Crystal record: ZrCo3Si4 (Pmm2)

ZrCo3Si4 was derived from ZrTi3Si4 (Pmm2; itself made from TiSi by substitution) by replacing Ti by Co.

How was it computed?
Structure relaxed by PBE in the program VASP. Relaxed separately: the machine-learned potential PET-OMat-S.

Computing times, on virtual CPUs of a shared server
Method | k-points | One run
PBE (VASP) | 10×5×8 | 7.7 min on 2 CPUs
PET-OMat-S | n/a | under 1 s on 1 CPU
One run is the wall time to compute the 8-atom cell from scratch, at fixed geometry with those k-points, plus any analysis of its bands, orbitals and charges, which differs between methods.

The cell's proportions changed by 36% as it relaxed. A machine-learned potential finds that this structure, once disturbed, distorts and gains at least 100 meV per atom. The density of states is a broadened average over interpolated bands, and can be 20% or more from the value at the Fermi level itself. The spins were started parallel, and another order may lie lower.

What does the calculation predict?
Formation energy (eV/atom): PBE gives −0.382, PET-OMat-S gives −0.382
Spin moment per atom (μB): PBE gives 0.03
Volume per atom (Å³): PBE gives 12.99, PET-OMat-S gives 12.99
Density of states at E_F (states/eV per atom): PBE gives 0.55

It has no band gap in PBE, and the states at the Fermi level are mainly Co d.

What is known of its stability?
At 0 K, PET-OMat-S finds it unstable, with imaginary vibration at the zone centre (down to 36i cm⁻¹).

Where are the atoms?
The crystal is orthorhombic, Pmm2 (No. 25), with a = 3.827 Å, b = 5.731 Å, c = 4.737 Å. Its sites are Si 2g (0, 0.289, 0.635), 2h (1/2, 0.276, 0.990); Co 1b (0, 1/2, 0.161), 1d (1/2, 1/2, 0.566), 1a (0, 0, 0.977); Zr 1c (1/2, 0, 0.453).